Relaxed structures: YbFe2Ge2

Films of YbFe2Ge2 with (100) faces were cut to different thicknesses. Each has the bulk's composition, and bare surfaces. The in-plane lattice was held at the bulk's, and all atoms relaxed.

YbFe2Ge2 (I4/mmm), spin-polarized, relaxed in PBEsol:
{"group": "I4/mmm", "cell": {"a": 3.857, "c": 10.374}, "sites": [["Fe", "4d", 0, 0.5, 0.25], ["Ge", "4e", 0, 0, 0.3763], ["Yb", "2a", 0, 0, 0]]}

The (100) surface of YbFe2Ge2 (I4/mmm), 3.9 Å film, spin-polarized, relaxed in PBEsol:
10
Lattice="10.374 0 0 0 3.8567 0 0 0 14.9269" pbc="T T F"
Ge 1.328 1.928 6.123
Ge 9.046 1.928 6.123
Fe 2.551 0 6.779
Fe 7.823 0 6.779
Yb 5.187 1.928 6.862
Yb 0 0 8.065
Fe 2.636 1.928 8.148
Fe 7.738 1.928 8.148
Ge 3.859 0 8.803
Ge 6.515 0 8.803

The (100) surface of YbFe2Ge2 (I4/mmm), 5.8 Å film, spin-polarized, relaxed in PBEsol:
15
Lattice="10.374 0 0 0 3.8567 0 0 0 16.8539" pbc="T T F"
Ge 1.278 1.928 6.325
Ge 9.095 1.928 6.325
Yb 5.187 1.928 6.47
Fe 2.435 0 6.817
Fe 7.939 0 6.817
Yb 0 0 8.427
Ge 4.011 0 8.427
Ge 6.363 0 8.427
Fe 2.565 1.928 8.427
Fe 7.808 1.928 8.427
Fe 2.435 0 10.037
Fe 7.939 0 10.037
Yb 5.187 1.928 10.384
Ge 1.278 1.928 10.529
Ge 9.095 1.928 10.529

The (100) surface of YbFe2Ge2 (I4/mmm), 7.7 Å film, spin-polarized, relaxed in PBEsol:
20
Lattice="10.374 0 0 0 3.8567 0 0 0 18.7808" pbc="T T F"
Ge 1.33 1.928 6.239
Ge 9.044 1.928 6.239
Yb 5.187 1.928 6.65
Fe 2.544 0 6.804
Fe 7.83 0 6.804
Yb 0 0 8.17
Fe 2.621 1.928 8.284
Fe 7.753 1.928 8.284
Ge 3.95 0 8.654
Ge 6.423 0 8.654
Ge 1.237 1.928 10.126
Ge 9.137 1.928 10.126
Fe 2.566 0 10.497
Fe 7.808 0 10.497
Yb 5.187 1.928 10.611
Fe 2.643 1.928 11.976
Fe 7.731 1.928 11.976
Yb 0 0 12.131
Ge 3.857 0 12.542
Ge 6.517 0 12.542
